Relaxed structures: WMo3

Films of WMo3 with (0001) faces were cut to different thicknesses. Each has the bulk's composition, and bare surfaces. Indices refer to the conventional cell of the ordered crystal (R-3m). On the cubic axes of the simpler crystal in which Mo and W aren't told apart, (0001) is of the type {111}. The in-plane lattice was held at the bulk's, and all atoms relaxed.

The (0001) surface of WMo3 (R-3m), 3.6 Å film, relaxed in PBEsol (VASP):
16
Lattice="8.871 0 0 -4.4355 7.6825 0 0 0 15.7199" pbc="T T F"
W 4.436 2.561 6.667
Mo 0 2.273 6.755
Mo -2.467 6.546 6.755
Mo 2.467 6.546 6.755
Mo 4.436 0.075 7.414
Mo 2.283 3.804 7.414
Mo 6.588 3.804 7.414
W 0 5.122 7.822
W 0 0 7.898
Mo 2.283 1.318 8.306
Mo 6.588 1.318 8.306
Mo 4.436 5.047 8.306
Mo 0 2.848 8.965
Mo -1.969 6.258 8.965
Mo 1.969 6.258 8.965
W 4.436 2.561 9.053

The (0001) surface of WMo3 (R-3m), 4.5 Å film, relaxed in PBEsol (VASP):
20
Lattice="8.871 0 0 -4.4355 7.6825 0 0 0 16.6265" pbc="T T F"
Mo 0 2.597 6.749
Mo -2.187 6.384 6.749
Mo 2.187 6.384 6.749
W 4.436 2.561 6.783
W 0 0 7.431
Mo 4.435 0.001 7.479
Mo 2.219 3.841 7.479
Mo 6.652 3.841 7.479
Mo 2.218 1.28 8.313
Mo 6.653 1.28 8.313
W 0 5.122 8.313
Mo 4.435 5.122 8.313
Mo 0 2.56 9.148
Mo -2.219 6.403 9.148
Mo 2.219 6.403 9.148
W 4.436 2.561 9.196
W 0 0 9.844
Mo -2.187 3.859 9.877
Mo 2.187 3.859 9.877
Mo 0 7.647 9.877

The (0001) surface of WMo3 (R-3m), 5.4 Å film, relaxed in PBEsol (VASP):
24
Lattice="8.871 0 0 -4.4355 7.6825 0 0 0 17.5332" pbc="T T F"
Mo 0 2.597 6.796
W 4.436 2.561 6.82
Mo -2.187 6.384 6.796
Mo 2.187 6.384 6.796
W 0 0 7.514
Mo 4.435 0.012 7.521
Mo 2.228 3.835 7.521
Mo 6.643 3.835 7.521
Mo 2.213 1.278 8.204
Mo 6.658 1.278 8.204
W 0 5.122 8.18
Mo 4.436 5.127 8.204
Mo 0 2.555 9.329
Mo -2.223 6.405 9.329
Mo 2.223 6.405 9.329
W 4.436 2.561 9.354
W 0 0 10.019
Mo -2.207 3.847 10.012
Mo 2.207 3.847 10.012
Mo 0 7.67 10.012
Mo 2.249 1.298 10.738
Mo 6.622 1.298 10.738
W 0 5.122 10.713
Mo 4.435 5.086 10.738
